Relaxed structures: ZrSn3S8

A uniaxial stress strained a sheet of ZrSn3S8 in its plane, at right angles to a shortest lattice vector. Positive strain is tensile. The atoms and the rest of the lattice relaxed, so that the only stress is the imposed one.

A sheet of ZrSn3S8, relaxed in PBE (GPAW):
12
Lattice="0 3.6854 0 -12.8548 0 0 0 0 15.9825" pbc="T T F"
S -10.741 0 6.496
S -4.334 0 6.544
S -1.125 1.843 6.487
S -7.533 1.843 6.552
Sn -0.057 0 7.938
Sn -6.495 0 8.045
Sn -9.703 1.843 7.991
Zr -3.276 1.843 7.991
S -2.218 0 9.439
S -11.874 1.843 9.431
S -8.666 0 9.486
S -5.426 1.843 9.495

A sheet of ZrSn3S8, -1.5% uniaxial strain in its plane, at right angles to a shortest lattice vector, relaxed in PBE (GPAW):
12
Lattice="0 3.6984 0 -12.662 0 0 0 0 15.9825" pbc="T T F"
S -10.58 0 6.49
S -4.263 0 6.532
S -7.415 1.849 6.546
S -1.109 1.849 6.474
Sn -0.062 0 7.937
Sn -6.391 0 8.045
Sn -9.558 1.849 7.991
Zr -3.227 1.849 7.991
S -11.701 1.849 9.436
S -8.536 0 9.493
S -2.19 0 9.451
S -5.344 1.849 9.509

A sheet of ZrSn3S8, -0.75% uniaxial strain in its plane, at right angles to a shortest lattice vector, relaxed in PBE (GPAW):
12
Lattice="0 3.6917 0 -12.7584 0 0 0 0 15.9825" pbc="T T F"
S -10.66 0 6.493
S -4.299 0 6.538
S -7.474 1.846 6.549
S -1.118 1.846 6.48
Sn -0.06 0 7.937
Sn -6.443 0 8.045
Sn -9.631 1.846 7.991
Zr -3.251 1.846 7.991
S -2.204 0 9.445
S -11.787 1.846 9.433
S -8.601 0 9.49
S -5.385 1.846 9.502

A sheet of ZrSn3S8, +0.75% uniaxial strain in its plane, at right angles to a shortest lattice vector, relaxed in PBE (GPAW):
12
Lattice="0 3.6795 0 -12.9512 0 0 0 0 15.9825" pbc="T T F"
S -10.821 0 6.5
S -4.369 0 6.55
S -1.133 1.84 6.494
S -7.592 1.84 6.554
Sn -0.054 0 7.938
Sn -6.547 0 8.044
Sn -9.776 1.84 7.991
Zr -3.301 1.84 7.991
S -2.232 0 9.433
S -11.961 1.84 9.428
S -8.731 0 9.483
S -5.468 1.84 9.488

A sheet of ZrSn3S8, +1.5% uniaxial strain in its plane, at right angles to a shortest lattice vector, relaxed in PBE (GPAW):
12
Lattice="0 3.6741 0 -13.0476 0 0 0 0 15.9825" pbc="T T F"
S -10.902 0 6.503
S -1.14 1.837 6.501
S -4.403 0 6.556
S -7.65 1.837 6.556
Sn -0.051 0 7.939
Sn -6.599 0 8.043
Sn -9.849 1.837 7.991
Zr -3.325 1.837 7.991
S -2.248 0 9.427
S -12.048 1.837 9.426
S -8.796 0 9.479
S -5.51 1.837 9.481

A sheet of ZrSn3S8, +1.5% uniaxial strain in its plane, at right angles to a shortest lattice vector, other dimensions held, relaxed in PBE (GPAW):
12
Lattice="0 3.6854 0 -13.0476 0 0 0 0 15.9825" pbc="T T F"
S -10.902 0 6.506
S -1.139 1.843 6.504
S -4.402 0 6.558
S -7.65 1.843 6.558
Sn -0.052 0 7.94
Sn -6.599 0 8.043
Sn -9.849 1.843 7.991
Zr -3.325 1.843 7.991
S -2.248 0 9.424
S -12.048 1.843 9.425
S -8.796 0 9.477
S -5.511 1.843 9.478
